Relaxed structures: PtPd6Ag

One point defect at a time was put into PtPd6Ag: Pd vacancy (next to 2 Ag, 8 Pd and 2 Pt); Pt-on-Pd antisite (next to 2 Ag, 8 Pd and 2 Pt). The perfect cell has 32 atoms. Its lattice was held, and the atoms relaxed.

A neutral Pd vacancy (next to 2 Ag, 8 Pd and 2 Pt) in PtPd6Ag (P4/mmm), 32-atom cell, relaxed in r2SCAN:
{"group": "Imm2", "cell": {"a": 7.86, "b": 7.86, "c": 15.75}, "sites": [["Ag", "4d", 0, 0.2426, 0.4984], ["Ag", "4d", 0, 0.2497, 0.9983], ["Pd", "2a", 0, 0, 0.1244], ["Pd", "2a", 0, 0, 0.6289], ["Pd", "2a", 0, 0, 0.8719], ["Pd", "2b", 0, 0.5, 0.126], ["Pd", "2b", 0, 0.5, 0.3748], ["Pd", "2b", 0, 0.5, 0.627], ["Pd", "2b", 0, 0.5, 0.8723], ["Pd", "4c", 0.2413, 0, 0.2522], ["Pd", "4c", 0.2459, 0.5, 0.2513], ["Pd", "4c", 0.2472, 0.5, 0.4986], ["Pd", "4c", 0.2497, 0.5, 0.999], ["Pd", "8e", 0.2452, 0.2455, 0.373], ["Pd", "8e", 0.2493, 0.2496, 0.1271], ["Pt", "4d", 0, 0.2451, 0.252], ["Pt", "4d", 0, 0.2525, 0.7507]]}

A neutral Pd vacancy (next to 2 Ag, 8 Pd and 2 Pt) in PtPd6Ag (P4/mmm), 32-atom cell, relaxed in PBEsol:
{"group": "Imm2", "cell": {"a": 7.797, "b": 7.797, "c": 15.602}, "sites": [["Ag", "4d", 0, 0.2505, 0.9989], ["Ag", "4d", 0, 0.2571, 0.4979], ["Pd", "2a", 0, 0, 0.1263], ["Pd", "2a", 0, 0, 0.3742], ["Pd", "2a", 0, 0, 0.6265], ["Pd", "2a", 0, 0, 0.8731], ["Pd", "2b", 0, 0.5, 0.1253], ["Pd", "2b", 0, 0.5, 0.6278], ["Pd", "2b", 0, 0.5, 0.8726], ["Pd", "4c", 0.2429, 0.5, 0.2522], ["Pd", "4c", 0.2472, 0, 0.251], ["Pd", "4c", 0.2473, 0, 0.4989], ["Pd", "4c", 0.2496, 0, 0.9991], ["Pd", "8e", 0.2461, 0.254, 0.3731], ["Pd", "8e", 0.2499, 0.2504, 0.1268], ["Pt", "4d", 0, 0.2478, 0.7507], ["Pt", "4d", 0, 0.2545, 0.2519]]}

A neutral Pt-on-Pd antisite (next to 2 Ag, 8 Pd and 2 Pt) in PtPd6Ag (P4/mmm), 32-atom cell, relaxed in r2SCAN:
32
Lattice="0 7.8598 0 -7.8598 0 0 3.9299 3.9299 7.8748" pbc="T T T"
Pd -3.93 3.935 0.003
Pt -5.89 5.895 0.002
Pt -1.97 5.895 0.002
Pd -3.93 7.854 0.003
Pd -3.93 1.965 1.941
Pt 0 1.965 1.918
Pd -5.9 3.926 1.946
Pd -1.96 3.926 1.946
Pd -3.93 5.895 1.948
Pd 0 5.895 1.941
Pd -5.9 7.864 1.946
Pd -1.96 7.864 1.946
Pd -3.93 3.935 3.939
Pd 0 3.916 3.933
Ag -1.958 5.895 3.939
Ag 1.958 5.895 3.939
Pd -3.93 7.855 3.939
Pd 0 7.873 3.933
Ag -5.887 9.825 3.942
Ag -1.973 9.825 3.942
Pd -1.963 3.93 5.93
Pd 1.963 3.93 5.93
Pd -3.93 5.895 5.93
Pd 0 5.895 5.941
Pd -1.963 7.859 5.93
Pd 1.963 7.859 5.93
Pd -3.93 9.825 5.936
Pd 0 9.825 5.935
Pt -1.965 5.895 7.873
Pt 1.965 5.895 7.873
Pd -3.93 7.869 7.871
Pd -3.93 11.781 7.871

A neutral Pt-on-Pd antisite (next to 2 Ag, 8 Pd and 2 Pt) in PtPd6Ag (P4/mmm), 32-atom cell, relaxed in PBEsol:
32
Lattice="0 7.7974 0 -7.7974 0 0 3.8987 3.8987 7.8012" pbc="T T T"
Pd -3.899 3.902 0.002
Pt -5.844 5.848 0.001
Pt -1.953 5.848 0.001
Pd -3.899 7.794 0.002
Pd -3.899 1.949 1.927
Pt 0 1.949 1.91
Pd -5.851 3.896 1.929
Pd -1.946 3.896 1.929
Pd -3.899 5.848 1.93
Pd 0 5.848 1.926
Pd -5.851 7.8 1.929
Pd -1.946 7.8 1.929
Pd -3.899 3.903 3.902
Pd 0 3.888 3.898
Ag -1.944 5.848 3.901
Ag 1.944 5.848 3.901
Pd -3.899 7.793 3.902
Pd 0 7.808 3.898
Ag -5.84 9.747 3.906
Ag -1.957 9.747 3.906
Pd -1.948 3.899 5.873
Pd 1.948 3.899 5.873
Pd -3.899 5.848 5.871
Pd 0 5.848 5.879
Pd -1.948 7.797 5.873
Pd 1.948 7.797 5.873
Pd -3.899 9.747 5.878
Pd 0 9.747 5.877
Pt -1.949 5.848 7.799
Pt 1.949 5.848 7.799
Pd -3.899 7.803 7.798
Pd -3.899 11.69 7.798
